Relaxed structures: VRh3

In VRh3, one Rh atom in 24 was replaced by Mo or Sb. All runs used one cell of 32 atoms, in which the atoms and the lattice relaxed.

VRh3 (Pm-3m), relaxed in HSE12s:
{"group": "Pm-3m", "cell": {"a": 3.74}, "sites": [["Rh", "3c", 0, 0.5, 0.5], ["V", "1a", 0, 0, 0]]}

Mo substituting for Rh in VRh3 (Pm-3m), 1 in 24, relaxed in r2SCAN:
{"group": "P4/mmm", "cell": {"a": 7.57, "c": 7.546}, "sites": [["Mo", "1a", 0, 0, 0], ["Rh", "1b", 0, 0, 0.5], ["Rh", "1c", 0.5, 0.5, 0], ["Rh", "1d", 0.5, 0.5, 0.5], ["Rh", "2e", 0, 0.5, 0.5], ["Rh", "2f", 0, 0.5, 0], ["Rh", "8s", 0, 0.2508, 0.2479], ["Rh", "8t", 0.2499, 0.5, 0.2513], ["V", "4j", 0.2533, 0.2533, 0], ["V", "4k", 0.25, 0.25, 0.5]]}

Mo substituting for Rh in VRh3 (Pm-3m), 1 in 24, relaxed in PBEsol:
{"group": "P4/mmm", "cell": {"a": 7.532, "c": 7.508}, "sites": [["Mo", "1a", 0, 0, 0], ["Rh", "1b", 0, 0, 0.5], ["Rh", "1c", 0.5, 0.5, 0], ["Rh", "1d", 0.5, 0.5, 0.5], ["Rh", "2e", 0, 0.5, 0.5], ["Rh", "2f", 0, 0.5, 0], ["Rh", "8s", 0, 0.2509, 0.2482], ["Rh", "8t", 0.2499, 0.5, 0.2513], ["V", "4j", 0.253, 0.253, 0], ["V", "4k", 0.2501, 0.2501, 0.5]]}

Mo substituting for Rh in VRh3 (Pm-3m), 1 in 24, relaxed in r2SCAN+SOC:
{"group": "P4/mmm", "cell": {"a": 7.571, "c": 7.547}, "sites": [["Mo", "1a", 0, 0, 0], ["Rh", "1b", 0, 0, 0.5], ["Rh", "1c", 0.5, 0.5, 0], ["Rh", "1d", 0.5, 0.5, 0.5], ["Rh", "2e", 0, 0.5, 0.5], ["Rh", "2f", 0, 0.5, 0], ["Rh", "8s", 0, 0.2508, 0.248], ["Rh", "8t", 0.2499, 0.5, 0.2513], ["V", "4j", 0.2533, 0.2533, 0], ["V", "4k", 0.25, 0.25, 0.5]]}

Mo substituting for Rh in VRh3 (Pm-3m), 1 in 24, relaxed in HSE06:
{"group": "P4/mmm", "cell": {"a": 7.526, "c": 7.503}, "sites": [["Mo", "1a", 0, 0, 0], ["Rh", "1b", 0, 0, 0.5], ["Rh", "1c", 0.5, 0.5, 0], ["Rh", "1d", 0.5, 0.5, 0.5], ["Rh", "2e", 0, 0.5, 0.5], ["Rh", "2f", 0, 0.5, 0], ["Rh", "8s", 0, 0.2507, 0.2476], ["Rh", "8t", 0.2499, 0.5, 0.2514], ["V", "4j", 0.2538, 0.2538, 0], ["V", "4k", 0.2498, 0.2498, 0.5]]}

Sb substituting for Rh in VRh3 (Pm-3m), 1 in 24, relaxed in r2SCAN:
{"group": "P4/mmm", "cell": {"a": 7.621, "c": 7.519}, "sites": [["Rh", "1b", 0, 0, 0.5], ["Rh", "1c", 0.5, 0.5, 0], ["Rh", "1d", 0.5, 0.5, 0.5], ["Rh", "2e", 0, 0.5, 0.5], ["Rh", "2f", 0, 0.5, 0], ["Rh", "8s", 0, 0.2533, 0.2534], ["Rh", "8t", 0.2501, 0.5, 0.2496], ["Sb", "1a", 0, 0, 0], ["V", "4j", 0.2639, 0.2639, 0], ["V", "4k", 0.2483, 0.2483, 0.5]]}

Sb substituting for Rh in VRh3 (Pm-3m), 1 in 24, relaxed in PBEsol:
{"group": "P4/mmm", "cell": {"a": 7.579, "c": 7.489}, "sites": [["Rh", "1b", 0, 0, 0.5], ["Rh", "1c", 0.5, 0.5, 0], ["Rh", "1d", 0.5, 0.5, 0.5], ["Rh", "2e", 0, 0.5, 0.5], ["Rh", "2f", 0, 0.5, 0], ["Rh", "8s", 0, 0.2535, 0.2534], ["Rh", "8t", 0.2501, 0.5, 0.2497], ["Sb", "1a", 0, 0, 0], ["V", "4j", 0.2633, 0.2633, 0], ["V", "4k", 0.2485, 0.2485, 0.5]]}

Sb substituting for Rh in VRh3 (Pm-3m), 1 in 24, relaxed in r2SCAN+SOC:
{"group": "P4/mmm", "cell": {"a": 7.622, "c": 7.521}, "sites": [["Rh", "1b", 0, 0, 0.5], ["Rh", "1c", 0.5, 0.5, 0], ["Rh", "1d", 0.5, 0.5, 0.5], ["Rh", "2e", 0, 0.5, 0.5], ["Rh", "2f", 0, 0.5, 0], ["Rh", "8s", 0, 0.2533, 0.2533], ["Rh", "8t", 0.2501, 0.5, 0.2496], ["Sb", "1a", 0, 0, 0], ["V", "4j", 0.2639, 0.2639, 0], ["V", "4k", 0.2484, 0.2484, 0.5]]}

Sb substituting for Rh in VRh3 (Pm-3m), 1 in 24, relaxed in HSE06:
{"group": "P4/mmm", "cell": {"a": 7.584, "c": 7.464}, "sites": [["Rh", "1b", 0, 0, 0.5], ["Rh", "1c", 0.5, 0.5, 0], ["Rh", "1d", 0.5, 0.5, 0.5], ["Rh", "2e", 0, 0.5, 0.5], ["Rh", "2f", 0, 0.5, 0], ["Rh", "8s", 0, 0.2531, 0.2532], ["Rh", "8t", 0.25, 0.5, 0.2491], ["Sb", "1a", 0, 0, 0], ["V", "4j", 0.2649, 0.2649, 0], ["V", "4k", 0.2478, 0.2478, 0.5]]}

Sb substituting for Rh in VRh3 (Pm-3m), 1 in 24, relaxed in HSE12s:
{"group": "P4/mmm", "cell": {"a": 7.563, "c": 7.432}, "sites": [["Rh", "1b", 0, 0, 0.5], ["Rh", "1c", 0.5, 0.5, 0], ["Rh", "1d", 0.5, 0.5, 0.5], ["Rh", "2e", 0, 0.5, 0.5], ["Rh", "2f", 0, 0.5, 0], ["Rh", "8s", 0, 0.2529, 0.2531], ["Rh", "8t", 0.25, 0.5, 0.2493], ["Sb", "1a", 0, 0, 0], ["V", "4j", 0.2648, 0.2648, 0], ["V", "4k", 0.2481, 0.2481, 0.5]]}
